Relaxed structures: Nb4N3

A uniaxial stress strained Nb4N3 along [110]. Positive strain is tensile. The atoms and the rest of the lattice relaxed, so that the only stress is the imposed one.

Nb4N3 (I4/mmm), -1.5% uniaxial strain along [110], relaxed in r2SCAN (VASP):
{"group": "Fmmm", "cell": {"a": 6.122, "b": 6.254, "c": 8.634}, "sites": [["N", "4a", 0, 0, 0], ["N", "8f", 0.25, 0.25, 0.25], ["Nb", "8e", 0.25, 0.25, 0], ["Nb", "8i", 0, 0, 0.2592]]}

Nb4N3 (I4/mmm), -1.5% uniaxial strain along [110], relaxed in PBEsol (VASP):
{"group": "Fmmm", "cell": {"a": 6.072, "b": 6.211, "c": 8.596}, "sites": [["N", "4a", 0, 0, 0], ["N", "8f", 0.25, 0.25, 0.25], ["Nb", "8e", 0.25, 0.25, 0], ["Nb", "8i", 0, 0, 0.2525]]}

Nb4N3 (I4/mmm), -0.75% uniaxial strain along [110], relaxed in r2SCAN (VASP):
{"group": "Fmmm", "cell": {"a": 6.169, "b": 6.234, "c": 8.625}, "sites": [["N", "4a", 0, 0, 0], ["N", "8f", 0.25, 0.25, 0.25], ["Nb", "8e", 0.25, 0.25, 0], ["Nb", "8i", 0, 0, 0.2594]]}

Nb4N3 (I4/mmm), -0.75% uniaxial strain along [110], relaxed in PBEsol (VASP):
{"group": "Fmmm", "cell": {"a": 6.118, "b": 6.187, "c": 8.588}, "sites": [["N", "4a", 0, 0, 0], ["N", "8f", 0.25, 0.25, 0.25], ["Nb", "8e", 0.25, 0.25, 0], ["Nb", "8i", 0, 0, 0.2527]]}

Nb4N3 (I4/mmm), +0.75% uniaxial strain along [110], relaxed in r2SCAN (VASP):
{"group": "Fmmm", "cell": {"a": 6.196, "b": 6.262, "c": 8.606}, "sites": [["N", "4a", 0, 0, 0], ["N", "8f", 0.25, 0.25, 0.25], ["Nb", "8e", 0.25, 0.25, 0], ["Nb", "8i", 0, 0, 0.2596]]}

Nb4N3 (I4/mmm), +0.75% uniaxial strain along [110], relaxed in PBEsol (VASP):
{"group": "Fmmm", "cell": {"a": 6.142, "b": 6.21, "c": 8.574}, "sites": [["N", "4a", 0, 0, 0], ["N", "8f", 0.25, 0.25, 0.25], ["Nb", "8e", 0.25, 0.25, 0], ["Nb", "8i", 0, 0, 0.2529]]}

Nb4N3 (I4/mmm), +1.5% uniaxial strain along [110], relaxed in r2SCAN (VASP):
{"group": "Fmmm", "cell": {"a": 6.178, "b": 6.308, "c": 8.596}, "sites": [["N", "4a", 0, 0, 0], ["N", "8f", 0.25, 0.25, 0.25], ["Nb", "8e", 0.25, 0.25, 0], ["Nb", "8i", 0, 0, 0.2596]]}

Nb4N3 (I4/mmm), +1.5% uniaxial strain along [110], relaxed in PBEsol (VASP):
{"group": "Fmmm", "cell": {"a": 6.12, "b": 6.257, "c": 8.567}, "sites": [["N", "4a", 0, 0, 0], ["N", "8f", 0.25, 0.25, 0.25], ["Nb", "8e", 0.25, 0.25, 0], ["Nb", "8i", 0, 0, 0.2529]]}

Nb4N3 (I4/mmm), +1.5% uniaxial strain along [110], other dimensions held, relaxed in r2SCAN (VASP):
{"group": "Fmmm", "cell": {"a": 6.215, "b": 6.308, "c": 8.615}, "sites": [["N", "4a", 0, 0, 0], ["N", "8f", 0.25, 0.25, 0.25], ["Nb", "8e", 0.25, 0.25, 0], ["Nb", "8i", 0, 0, 0.2595]]}

Nb4N3 (I4/mmm), +1.5% uniaxial strain along [110], other dimensions held, relaxed in PBEsol (VASP):
{"group": "Fmmm", "cell": {"a": 6.164, "b": 6.257, "c": 8.581}, "sites": [["N", "4a", 0, 0, 0], ["N", "8f", 0.25, 0.25, 0.25], ["Nb", "8e", 0.25, 0.25, 0], ["Nb", "8i", 0, 0, 0.2527]]}
